Relaxed structures: MgSnO3

Biaxial strain was applied to MgSnO3 in the (0001) plane. Positive strain is tensile. Indices refer to the conventional cell of the ordered crystal (R3m). The atoms and the rest of the lattice relaxed, so that the only stress is the imposed one.

MgSnO3 (R3m), relaxed in optB88-vdW (CP2K):
{"group": "R3m", "cell": {"a": 3.319, "c": 21.844}, "sites": [["Mg", "3a", 0, 0, 0.5772], ["O", "3a", 0, 0, 0.0236], ["O", "3a", 0, 0, 0.2454], ["O", "3a", 0, 0, 0.7812], ["Sn", "3a", 0, 0, 0.4016]]}

MgSnO3 (R3m), -2% biaxial strain in the (0001) plane, relaxed in rev-vdW-DF2 (VASP):
{"group": "R3m", "cell": {"a": 3.202, "c": 23.138}, "sites": [["Mg", "3a", 0, 0, 0.424], ["O", "3a", 0, 0, 0.2191], ["O", "3a", 0, 0, 0.757], ["O", "3a", 0, 0, 0.974], ["Sn", "3a", 0, 0, 0.5968]]}

MgSnO3 (R3m), -2% biaxial strain in the (0001) plane, relaxed in optB88-vdW (CP2K):
{"group": "R3m", "cell": {"a": 3.253, "c": 22.261}, "sites": [["Mg", "3a", 0, 0, 0.5761], ["O", "3a", 0, 0, 0.024], ["O", "3a", 0, 0, 0.244], ["O", "3a", 0, 0, 0.7823], ["Sn", "3a", 0, 0, 0.4026]]}

MgSnO3 (R3m), -1% biaxial strain in the (0001) plane, relaxed in rev-vdW-DF2 (VASP):
{"group": "R3m", "cell": {"a": 3.235, "c": 22.903}, "sites": [["Mg", "3a", 0, 0, 0.4235], ["O", "3a", 0, 0, 0.2196], ["O", "3a", 0, 0, 0.7565], ["O", "3a", 0, 0, 0.9741], ["Sn", "3a", 0, 0, 0.5972]]}

MgSnO3 (R3m), -1% biaxial strain in the (0001) plane, relaxed in optB88-vdW (CP2K):
{"group": "R3m", "cell": {"a": 3.286, "c": 22.048}, "sites": [["Mg", "3a", 0, 0, 0.4237], ["O", "3a", 0, 0, 0.2179], ["O", "3a", 0, 0, 0.7558], ["O", "3a", 0, 0, 0.9759], ["Sn", "3a", 0, 0, 0.5976]]}

MgSnO3 (R3m), +1% biaxial strain in the (0001) plane, relaxed in rev-vdW-DF2 (VASP):
{"group": "R3m", "cell": {"a": 3.3, "c": 22.362}, "sites": [["Mg", "3a", 0, 0, 0.5776], ["O", "3a", 0, 0, 0.0254], ["O", "3a", 0, 0, 0.245], ["O", "3a", 0, 0, 0.7794], ["Sn", "3a", 0, 0, 0.4018]]}

MgSnO3 (R3m), +1% biaxial strain in the (0001) plane, relaxed in optB88-vdW (CP2K):
{"group": "R3m", "cell": {"a": 3.352, "c": 21.58}, "sites": [["Mg", "3a", 0, 0, 0.5773], ["O", "3a", 0, 0, 0.0235], ["O", "3a", 0, 0, 0.2464], ["O", "3a", 0, 0, 0.7809], ["Sn", "3a", 0, 0, 0.401]]}

MgSnO3 (R3m), +2% biaxial strain in the (0001) plane, relaxed in rev-vdW-DF2 (VASP):
{"group": "R3m", "cell": {"a": 3.333, "c": 22.057}, "sites": [["Mg", "3a", 0, 0, 0.5782], ["O", "3a", 0, 0, 0.025], ["O", "3a", 0, 0, 0.2459], ["O", "3a", 0, 0, 0.7788], ["Sn", "3a", 0, 0, 0.4012]]}

MgSnO3 (R3m), +2% biaxial strain in the (0001) plane, relaxed in optB88-vdW (CP2K):
{"group": "R3m", "cell": {"a": 3.386, "c": 21.375}, "sites": [["Mg", "3a", 0, 0, 0.5786], ["O", "3a", 0, 0, 0.023], ["O", "3a", 0, 0, 0.2475], ["O", "3a", 0, 0, 0.78], ["Sn", "3a", 0, 0, 0.4]]}

MgSnO3 (R3m), +2% biaxial strain in the (0001) plane, other dimensions held, relaxed in rev-vdW-DF2 (VASP):
{"group": "R3m", "cell": {"a": 3.333, "c": 22.641}, "sites": [["Mg", "3a", 0, 0, 0.5787], ["O", "3a", 0, 0, 0.0258], ["O", "3a", 0, 0, 0.2461], ["O", "3a", 0, 0, 0.7775], ["Sn", "3a", 0, 0, 0.401]]}

MgSnO3 (R3m), +2% biaxial strain in the (0001) plane, other dimensions held, relaxed in optB88-vdW (CP2K):
{"group": "R3m", "cell": {"a": 3.386, "c": 21.846}, "sites": [["Mg", "3a", 0, 0, 0.5798], ["O", "3a", 0, 0, 0.0232], ["O", "3a", 0, 0, 0.2482], ["O", "3a", 0, 0, 0.7782], ["Sn", "3a", 0, 0, 0.3997]]}
